Cs2InGaSe4 (I-42m)

Cs2InGaSe4 was derived from Tl2InGaSe4 (I-42m; itself made from TlInTe2 by substitution) by replacing Tl by Cs.

Method
Structure relaxed by PBEsol in the program GPAW. Also run on that structure: the hybrid PBE0 (VASP) and mBJ (VASP). Relaxed separately: the machine-learned potential MACE-MPA-0.

Computing times, on virtual CPUs of a shared server
Method | k-points | One run
PBEsol (GPAW) | 5×5×5 | 2.1 min on 2 CPUs
mBJ (VASP) | 5×5×5 | not given
PBE0 (VASP) | 3×3×3 | not given
MACE-MPA-0 | n/a | under 1 s on 1 CPU
One run is the wall time to compute the 8-atom cell from scratch, at fixed geometry with those k-points, plus any analysis of its bands, orbitals and charges, which differs between methods.

In mBJ, the conduction edge lies off the points of symmetry and was only roughly located, which at times puts the electron mass 10% or more off.

Structure
The crystal is tetragonal (I-42m). Its primitive cell in POSCAR format:
Cs2InGaSe4
1.0
-4.2519 4.2519 3.4589
4.2519 -4.2519 3.4589
4.2519 4.2519 -3.4589
Ga Se In Cs
1 4 1 2
Direct
0.5 0.5 0
0.8885 0.8885 0.3096
0.5789 0.5789 0.6904
0.4211 0.1115 0
0.1115 0.4211 0
0 0 0
0.5 0 0.5
0 0.5 0.5

In has 4 Se at 2.62 Å; Ga has 4 Se at 2.47 Å.

Properties
Property | Method and value
Band gap (eV) | PBEsol gives 1.88, PBE0 gives 3.58, mBJ gives 2.83
Formation energy (eV/atom) | PBEsol gives −0.911, MACE-MPA-0 gives −0.929
Volume per atom (Å³) | PBEsol gives 31.27, MACE-MPA-0 gives 34.50
Bulk modulus (GPa) | PBEsol gives 22, MACE-MPA-0 gives 20
Harmonic-mean electron mass (m_e) | mBJ gives 0.474
Harmonic-mean hole mass (m_e) | PBEsol gives 0.55, mBJ gives 0.79
Shear modulus (GPa) | PBEsol gives 12, MACE-MPA-0 gives 10
Debye temperature from elasticity (K) | PBEsol gives 159, MACE-MPA-0 gives 150

In PBEsol the gap is direct; the valence edge is mainly Se p; the conduction edge is mainly Se p, Se s and In s.

Stability
At 0 K, PBEsol finds no imaginary vibration at the zone centre.